InVSe4 (P-6m2)

The starting structure is that of WS2 (P6_3/mmc), with S replaced by Se and W replaced by equal parts of In and V in one ordered arrangement.

How was it computed?
We optimised the atoms and lattice with plane-wave PBE+D3(BJ) in VASP, keeping the symmetry. We then ran SCAN (VASP) on the result.

Computing times, on virtual CPUs of a shared server
Method | k-points | One run
PBE+D3(BJ) (VASP) | 13×13×3 | 3.9 min on 1 CPU
SCAN (VASP) | 13×13×3 | 12 min on 2 CPUs
One run is the wall time to compute the 6-atom cell from scratch, at fixed geometry with those k-points, plus any analysis of its bands, orbitals and charges, which differs between methods.

The density of states is a broadened average over interpolated bands, and can be 20% or more from the value at the Fermi level itself. Bulk InVSe4 was computed with parallel spins. At its relaxed geometry under PBE+D3(BJ), the lower of two antiparallel starts ends within 15 meV per magnetic atom, so the true order is left open.

What does the calculation predict?
Method | Formation energy (eV/atom) | Spin moment per atom (μB) | Volume per atom (Å³) | Density of states at E_F (states/eV per atom)
PBE+D3(BJ) | −0.318 | 0.16 | 21.77 | 0.56
SCAN | n/a | 0.16 | n/a | 0.43

It has no band gap in PBE+D3(BJ), and the states at the Fermi level are mainly Se p and V d.

Where are the atoms?
The crystal is hexagonal (P-6m2). Its primitive cell in POSCAR format:
InVSe4
1.0
3.4819 0 0
-1.7409 3.0154 0
0 0 12.4437
V Se In
1 4 1
Direct
0.3333 0.6667 0.5
0 0 0.3762
0.3333 0.6667 0.8516
0 0 0.6238
0.3333 0.6667 0.1484
0 0 0